Relaxed structures: GaAl4As4Sb

Films of GaAl4As4Sb with (11-20) faces were cut to different thicknesses. Each has the bulk's composition, and bare surfaces. Indices refer to the conventional cell of the ordered crystal (R3m). The in-plane lattice was held at the bulk's, and all atoms relaxed.

The (11-20) surface of GaAl4As4Sb (R3m), 4.1 Å film, relaxed in PBEsol:
20
Lattice="16.8061 0 0 -0.9885 6.9901 0 0 0 15.0379" pbc="T T F"
Sb 4.787 6.839 6.03
As 15.644 1.178 6.315
As 8.783 2.687 6.304
As 1.759 3.952 6.308
As 11.716 5.429 6.325
Al 2.547 6.066 7.245
Al 13.518 0.518 7.293
Ga 6.648 2.011 7.253
Al -0.358 3.261 7.288
Al 9.594 4.756 7.308
Al 10.089 1.261 7.729
Al 13.024 4.014 7.745
Al -0.852 6.756 7.75
Al 3.042 2.571 7.793
Ga 6.154 5.506 7.785
As 2.253 0.457 8.73
As 12.21 1.934 8.713
As 15.15 4.673 8.723
As 8.289 6.182 8.734
Sb 5.281 3.344 9.008

The (11-20) surface of GaAl4As4Sb (R3m), 6.1 Å film, relaxed in PBEsol:
30
Lattice="16.8061 0 0 -0.9885 6.9901 0 0 0 17.0759" pbc="T T F"
Sb 4.985 6.566 6.071
As 15.812 1.014 6.321
As 9.031 2.473 6.313
As 1.866 3.809 6.303
As 11.894 5.248 6.323
Ga 6.703 1.981 6.794
Al -0.414 3.294 6.949
Al 2.499 6.086 6.905
Al 13.52 0.521 6.955
Al 9.604 4.753 6.962
Al 16.59 0.163 8.538
As 2.263 0.484 8.538
Al 9.778 1.627 8.538
As 12.251 1.916 8.538
Al 2.6 2.979 8.538
Sb 5.266 3.317 8.538
Al 12.669 4.387 8.538
As 15.138 4.69 8.538
Ga 5.835 5.896 8.538
As 8.323 6.153 8.538
Al 13.52 0.521 10.121
Al -0.414 3.294 10.127
Al 9.604 4.753 10.114
Al 2.499 6.086 10.171
Ga 6.703 1.981 10.282
As 15.812 1.014 10.755
As 9.031 2.473 10.763
As 1.866 3.809 10.773
As 11.894 5.248 10.752
Sb 4.985 6.566 11.005

The (11-20) surface of GaAl4As4Sb (R3m), 8.2 Å film, relaxed in PBEsol:
40
Lattice="16.8061 0 0 -0.9885 6.9901 0 0 0 19.1138" pbc="T T F"
Sb 4.963 6.584 5.93
As 15.78 1.033 6.322
As 9.038 2.472 6.299
As 1.876 3.799 6.316
As 11.918 5.25 6.329
Ga 6.742 1.903 6.865
Al 2.578 6.031 7.013
Al 13.547 0.478 7.107
Al -0.358 3.245 7.097
Al 9.676 4.696 7.092
Ga 5.932 5.787 8.278
Al 16.652 0.092 8.418
Al 9.805 1.548 8.445
Al 2.709 2.879 8.435
Al 12.748 4.314 8.444
As 2.299 0.422 8.584
As 12.259 1.879 8.621
Sb 5.347 3.251 8.601
As 15.195 4.646 8.631
As 8.368 6.096 8.587
As 15.689 1.151 10.483
As 8.862 2.601 10.526
As 1.805 3.917 10.53
As 11.765 5.374 10.493
Sb 4.853 6.746 10.513
Al 13.242 0.819 10.67
Al 16.157 3.587 10.696
Al 9.311 5.043 10.669
Al 2.214 6.374 10.679
Ga 6.426 2.291 10.835
Al 10.17 1.2 12.022
Al 13.052 3.973 12.006
Al -0.852 6.74 12.017
Al 3.072 2.536 12.1
Ga 6.247 5.398 12.249
As 2.37 0.304 12.798
As 12.412 1.755 12.784
As 15.286 4.528 12.792
As 8.544 5.967 12.815
Sb 5.457 3.089 13.184
